Relaxed structures: Co2Al5

In Co2Al5, one Al atom in 20 (next to 6 Al and 6 Co) was replaced by Fe or Hg. All runs used one cell of 28 atoms, in which the atoms and the lattice relaxed.

Fe substituting for Al (next to 6 Al and 6 Co) in Co2Al5 (P63/mmc), 1 in 20, spin-polarized, relaxed in r2SCAN:
{"group": "P-3m1", "cell": {"a": 7.592, "c": 7.525}, "sites": [["Al", "1a", 0, 0, 0], ["Al", "6i", 0.0644, 0.5322, 0.748], ["Al", "6i", 0.1903, 0.3805, 0.4374], ["Al", "6i", 0.1952, 0.3904, 0.0595], ["Co", "2d", "1/3", "2/3", 0.2523], ["Co", "6i", 0.1261, 0.2521, 0.7504], ["Fe", "1b", 0, 0, 0.5]]}

Fe substituting for Al (next to 6 Al and 6 Co) in Co2Al5 (P63/mmc), 1 in 20, spin-polarized, relaxed in PBEsol:
{"group": "P-3m1", "cell": {"a": 7.568, "c": 7.531}, "sites": [["Al", "1a", 0, 0, 0], ["Al", "6i", 0.0662, 0.5331, 0.2528], ["Al", "6i", 0.1887, 0.3774, 0.5631], ["Al", "6i", 0.1962, 0.3924, 0.9421], ["Co", "2d", "1/3", "2/3", 0.7468], ["Co", "6i", 0.1254, 0.2508, 0.2494], ["Fe", "1b", 0, 0, 0.5]]}

Fe substituting for Al (next to 6 Al and 6 Co) in Co2Al5 (P63/mmc), 1 in 20, spin-polarized, relaxed in HSE06 (doubtful):
{"group": "P-3m1", "cell": {"a": 7.602, "c": 7.538}, "sites": [["Al", "1a", 0, 0, 0], ["Al", "6i", 0.0647, 0.5324, 0.2521], ["Al", "6i", 0.1919, 0.3837, 0.5612], ["Al", "6i", 0.1954, 0.3908, 0.94], ["Co", "2d", "1/3", "2/3", 0.7476], ["Co", "6i", 0.1267, 0.2535, 0.2488], ["Fe", "1b", 0, 0, 0.5]]}

Hg substituting for Al (next to 6 Al and 6 Co) in Co2Al5 (P63/mmc), 1 in 20, relaxed in r2SCAN:
{"group": "P-3m1", "cell": {"a": 7.682, "c": 7.566}, "sites": [["Al", "1a", 0, 0, 0], ["Al", "6i", 0.0616, 0.5308, 0.7516], ["Al", "6i", 0.1935, 0.387, 0.062], ["Al", "6i", 0.1985, 0.3971, 0.4436], ["Co", "2d", "1/3", "2/3", 0.2471], ["Co", "6i", 0.1321, 0.2643, 0.7573], ["Hg", "1b", 0, 0, 0.5]]}

Hg substituting for Al (next to 6 Al and 6 Co) in Co2Al5 (P63/mmc), 1 in 20, relaxed in PBEsol:
{"group": "P-3m1", "cell": {"a": 7.677, "c": 7.561}, "sites": [["Al", "1a", 0, 0, 0], ["Al", "6i", 0.0635, 0.5318, 0.7518], ["Al", "6i", 0.1939, 0.3877, 0.0617], ["Al", "6i", 0.1986, 0.3972, 0.4439], ["Co", "2d", "1/3", "2/3", 0.2475], ["Co", "6i", 0.1318, 0.2636, 0.7572], ["Hg", "1b", 0, 0, 0.5]]}

Hg substituting for Al (next to 6 Al and 6 Co) in Co2Al5 (P63/mmc), 1 in 20, relaxed in HSE06:
{"group": "P-3m1", "cell": {"a": 7.659, "c": 7.563}, "sites": [["Al", "1a", 0, 0, 0], ["Al", "6i", 0.0652, 0.5326, 0.2478], ["Al", "6i", 0.1941, 0.3881, 0.938], ["Al", "6i", 0.1988, 0.3976, 0.5564], ["Co", "2d", "1/3", "2/3", 0.7523], ["Co", "6i", 0.1337, 0.2674, 0.2421], ["Hg", "1b", 0, 0, 0.5]]}
